Trigonal BaIrRhO6 from first principles

The starting structure is a calculated one from the Alexandria database (agm005069284).

We optimised the atoms and lattice with plane-wave r2SCAN in VASP, keeping the symmetry. We then ran LAK (VASP) on the result. For comparison we relaxed it with PBEsol (VASP) and the machine-learned potential MACE-MPA-0.

Computing times, on virtual CPUs of a shared Intel Xeon server
Method | k-points | One run
r2SCAN (VASP) | 8×8×6 | not given
r2SCAN (GPAW) | 8×8×6 | 4.3 min on 8 CPUs
PBEsol (VASP) | 8×8×6 | not given
LAK (VASP) | 8×8×6 | not given
HSE06 (VASP) | 8×8×6 | not given
MACE-MPA-0 | n/a | under 1 s on 1 CPU
PBEsol+DMFT (w2dynamics) | 8×8×8 | not given
One run is the wall time to compute the 9-atom cell from scratch, at fixed geometry with those k-points, plus any analysis of its bands, orbitals and charges, which differs between methods. HSE06 (VASP) takes its exact exchange from every second k-point along each axis. DMFT's k-points and times are for primitive cells, which can have fewer atoms, and one run covers its bands and all the iterations of its loop.

The density of states is a broadened average over interpolated bands, and can be 20% or more from the value at the Fermi level itself. A review of the runs doubts the density of states, as the average over energy may be far from the value at the Fermi level itself, and can even change the other way.

The crystal is trigonal (P312). Its primitive cell in JSON:
{"lattice_angstrom": [[5.2898, 0.0, 0.0], [-2.6449, 4.5811, 0.0], [0.0, 0.0, 5.5546]], "species": ["O", "O", "O", "O", "O", "O", "Rh", "Ba", "Ir"], "fractional": [[0.3964, 0.0028, 0.6948], [0.9972, 0.3936, 0.6948], [0.6064, 0.6036, 0.6948], [0.9972, 0.6036, 0.3052], [0.6064, 0.0028, 0.3052], [0.3964, 0.3936, 0.3052], [0.3333, 0.6667, 0.5], [0.0, 0.0, 0.0], [0.6667, 0.3333, 0.5]]}

At 0 K, MACE-MPA-0 finds no imaginary vibration in a supercell of 72 atoms.

Method | Formation energy (eV/atom) | Volume per atom (Å³) | Bulk modulus (GPa) | Density of states at E_F (states/eV per atom)
r2SCAN | −1.405 | 14.96 | n/a | 0.49
PBEsol | −1.352 | 14.66 | n/a | 0.69
MACE-MPA-0 | −1.426 | 15.75 | 82 | n/a
LAK | n/a | n/a | n/a | 0.38

It has no band gap in r2SCAN, and the states at the Fermi level are mainly O p, Ir d and Rh d. Dynamical mean-field theory (PBEsol+DMFT in w2dynamics; U = 4.5 eV and J = 0.67 eV on Rh d; a static U of 8 eV on O p) describes the paramagnet at 600 K. Such results depend on U and J, and some true Mott insulators stay metals. The paramagnet is a Fermi liquid. It has a mass enhancement of 1.0 and no large unscreened d moment.